Relaxed structures: LaCuO3

Superlattices of LaCuO3 and PrCuO3 were built with (0001) interfaces. Each has n planes of La and then n of Pr, and n was varied. Each stands free: its atoms and lattice relaxed, so the two kinds of layer share one in-plane lattice. The two pure crystals are given unstrained, in the same structure.

LaCuO3 (R-3c), relaxed in PBEsol (VASP):
{"group": "R-3c", "cell": {"a": 5.48, "c": 13.035}, "sites": [["Cu", "6b", 0, 0, 0], ["La", "6a", 0, 0, 0.25], ["O", "18e", 0, 0.446, 0.25]]}
